Orthorhombic Fe2PBr from first principles

This crystal was derived from V2PBr (P-6m2; itself made from VSe by substitution) by replacing V by Fe.

VASP relaxed the cell in PBE, with PBE PAW potentials (P, Fe, Br), a 500 eV cutoff, Gaussian smearing of 0.1 eV. That geometry also served for r2SCAN (our DFT code). A copy was also relaxed with RPBE (our DFT code).

Computing times, on virtual CPUs of a shared Intel Xeon (Granite Rapids) server
Method | k-points | One run
PBE (VASP) | 11×6×7 | not given
RPBE (our DFT code) | 11×6×7 | 2.8 min on 2 CPUs
r2SCAN (our DFT code) | 11×6×7 | 4.9 min on 2 CPUs
One run is the wall time to compute the 8-atom cell from scratch, at fixed geometry with those k-points, plus any analysis of its bands, orbitals and charges, which differs between methods.

The cell's proportions changed by 23% as it relaxed. To within 0.02 Å, the relaxed crystal has the higher symmetry Amm2. A machine-learned potential finds that this structure, once disturbed, distorts and gains at least 119 meV per atom. In a test of crystals so near a higher symmetry, about one in twenty had stopped over 1 meV per atom short of its minimum. The formation energy's elemental references include the Br2 molecule and orthorhombic P. Bulk Fe2PBr was computed with one antiparallel order, which can lower its symmetry. At its relaxed geometry under PBE, the parallel order ends about 55 meV per magnetic atom higher, and no other order was tried.

The crystal is orthorhombic (Pmn21). Its primitive cell in POSCAR format:
Fe2PBr
1.0
-3.1616 0 0
0 0 -6.5793
0 -6.2664 0
P Fe Br
2 4 2
Direct
0.5 0.5001 0.8448
0 0.4999 0.3448
0 0.6871 0.0323
0 0.3129 0.0322
0.5 0.6871 0.5322
0.5 0.3129 0.5323
0 0 0.5908
0.5 0 0.0908

Property | Method and value
Band gap (eV) | PBE gives 0.00, r2SCAN gives 0.19, RPBE gives 0.00
Formation energy (eV/atom) | PBE gives −0.060, RPBE gives 0.010
Volume per atom (Å³) | PBE gives 16.29, RPBE gives 17.37

It has no band gap in PBE. The machine-learned potential MACE-MPA-0 has no result, as it relaxes the crystal to another structure.